Relaxed structures: HfTaFe4

The amount of Nb in HfTaFe4 was varied, by putting it in place of one Ta atom in cells of 48 and 24 atoms. In each cell the atoms and the lattice relaxed.

HfTaFe4 (F-43m), spin-polarized, relaxed in PBEsol (our DFT code):
{"group": "F-43m", "cell": {"a": 6.8}, "sites": [["Fe", "16e", 0.1247, 0.1247, 0.6247], ["Hf", "4a", 0, 0, 0], ["Ta", "4c", 0.25, 0.25, 0.25]]}

HfTaFe4 (F-43m), spin-polarized, relaxed in rev-vdW-DF2 (VASP):
{"group": "F-43m", "cell": {"a": 6.832}, "sites": [["Fe", "16e", 0.1247, 0.1247, 0.6247], ["Hf", "4a", 0, 0, 0], ["Ta", "4c", 0.25, 0.25, 0.25]]}

HfTaFe4 (F-43m), spin-polarized, relaxed in r2SCAN+rVV10 (our DFT code):
{"group": "F-43m", "cell": {"a": 6.913}, "sites": [["Fe", "16e", 0.1248, 0.1248, 0.6248], ["Hf", "4a", 0, 0, 0], ["Ta", "4c", 0.25, 0.25, 0.25]]}

HfTaFe4 (F-43m), spin-polarized, relaxed in HSE06 (our DFT code):
{"group": "F-43m", "cell": {"a": 7.084}, "sites": [["Fe", "16e", 0.1252, 0.1252, 0.6252], ["Hf", "4a", 0, 0, 0], ["Ta", "4c", 0.25, 0.25, 0.25]]}

HfTaFe4 (F-43m), spin-polarized, relaxed in HISS (our DFT code):
{"group": "F-43m", "cell": {"a": 7.097}, "sites": [["Fe", "16e", 0.1253, 0.1253, 0.6253], ["Hf", "4a", 0, 0, 0], ["Ta", "4c", 0.25, 0.25, 0.25]]}

Nb substituting for Ta in HfTaFe4 (F-43m), 12.5% Nb, spin-polarized, relaxed in r2SCAN (our DFT code):
{"group": "F-43m", "cell": {"a": 13.882}, "sites": [["Fe", "16e", 0.0625, 0.0625, 0.9375], ["Fe", "16e", 0.0626, 0.0626, 0.4374], ["Fe", "48h", 0.0622, 0.1872, 0.8128], ["Fe", "48h", 0.0626, 0.1874, 0.3126], ["Hf", "16e", 0.125, 0.125, 0.125], ["Hf", "16e", 0.125, 0.125, 0.625], ["Nb", "4d", 0.25, 0.25, 0.75], ["Ta", "4c", 0.25, 0.25, 0.25], ["Ta", "24f", 0, 0, 0.25]]}

Nb substituting for Ta in HfTaFe4 (F-43m), 12.5% Nb, spin-polarized, relaxed in PBEsol (our DFT code):
{"group": "F-43m", "cell": {"a": 13.6}, "sites": [["Fe", "16e", 0.0626, 0.0626, 0.4374], ["Fe", "16e", 0.0627, 0.0627, 0.9373], ["Fe", "48h", 0.0621, 0.1871, 0.8129], ["Fe", "48h", 0.0626, 0.1873, 0.3127], ["Hf", "16e", 0.1249, 0.1249, 0.1249], ["Hf", "16e", 0.1254, 0.1254, 0.6254], ["Nb", "4d", 0.25, 0.25, 0.75], ["Ta", "4c", 0.25, 0.25, 0.25], ["Ta", "24f", 0, 0, 0.2503]]}

Nb substituting for Ta in HfTaFe4 (F-43m), 12.5% Nb, spin-polarized, relaxed in r2SCAN+rVV10 (our DFT code):
{"group": "F-43m", "cell": {"a": 13.833}, "sites": [["Fe", "16e", 0.0625, 0.0625, 0.9375], ["Fe", "16e", 0.0626, 0.0626, 0.4374], ["Fe", "48h", 0.0622, 0.1872, 0.8128], ["Fe", "48h", 0.0626, 0.1874, 0.3126], ["Hf", "16e", 0.125, 0.125, 0.125], ["Hf", "16e", 0.125, 0.125, 0.625], ["Nb", "4d", 0.25, 0.25, 0.75], ["Ta", "4c", 0.25, 0.25, 0.25], ["Ta", "24f", 0, 0, 0.25]]}

Nb substituting for Ta in HfTaFe4 (F-43m), 25% Nb, spin-polarized, relaxed in r2SCAN (our DFT code):
{"group": "P-43m", "cell": {"a": 6.938}, "sites": [["Fe", "4e", 0.1251, 0.1251, 0.8749], ["Fe", "12i", 0.1245, 0.3744, 0.6256], ["Hf", "4e", 0.2501, 0.2501, 0.2501], ["Nb", "1b", 0.5, 0.5, 0.5], ["Ta", "3d", 0, 0, 0.5]]}

Nb substituting for Ta in HfTaFe4 (F-43m), 25% Nb, spin-polarized, relaxed in PBEsol (our DFT code):
{"group": "P-43m", "cell": {"a": 6.803}, "sites": [["Fe", "4e", 0.1252, 0.1252, 0.8748], ["Fe", "12i", 0.1242, 0.3742, 0.6258], ["Hf", "4e", 0.2507, 0.2507, 0.2507], ["Nb", "1b", 0.5, 0.5, 0.5], ["Ta", "3d", 0, 0, 0.5]]}

Nb substituting for Ta in HfTaFe4 (F-43m), 25% Nb, spin-polarized, relaxed in rev-vdW-DF2 (VASP):
{"group": "P-43m", "cell": {"a": 6.834}, "sites": [["Fe", "4e", 0.1252, 0.1252, 0.8748], ["Fe", "12i", 0.1239, 0.3741, 0.6259], ["Hf", "4e", 0.2507, 0.2507, 0.2507], ["Nb", "1b", 0.5, 0.5, 0.5], ["Ta", "3d", 0, 0, 0.5]]}

Nb substituting for Ta in HfTaFe4 (F-43m), 25% Nb, spin-polarized, relaxed in r2SCAN+rVV10 (our DFT code):
{"group": "P-43m", "cell": {"a": 6.914}, "sites": [["Fe", "4e", 0.1251, 0.1251, 0.8749], ["Fe", "12i", 0.1245, 0.3744, 0.6256], ["Hf", "4e", 0.2501, 0.2501, 0.2501], ["Nb", "1b", 0.5, 0.5, 0.5], ["Ta", "3d", 0, 0, 0.5]]}

Nb substituting for Ta in HfTaFe4 (F-43m), 25% Nb, spin-polarized, relaxed in HSE06 (our DFT code):
{"group": "P-43m", "cell": {"a": 7.089}, "sites": [["Fe", "4e", 0.1247, 0.1247, 0.8753], ["Fe", "12i", 0.1241, 0.3748, 0.6252], ["Hf", "4e", 0.25, 0.25, 0.25], ["Nb", "1b", 0.5, 0.5, 0.5], ["Ta", "3d", 0, 0, 0.5]]}

Nb substituting for Ta in HfTaFe4 (F-43m), 25% Nb, spin-polarized, relaxed in HISS (our DFT code):
{"group": "P-43m", "cell": {"a": 7.104}, "sites": [["Fe", "4e", 0.1247, 0.1247, 0.8753], ["Fe", "12i", 0.1237, 0.3748, 0.6252], ["Hf", "4e", 0.2494, 0.2494, 0.2494], ["Nb", "1b", 0.5, 0.5, 0.5], ["Ta", "3d", 0, 0, 0.5]]}
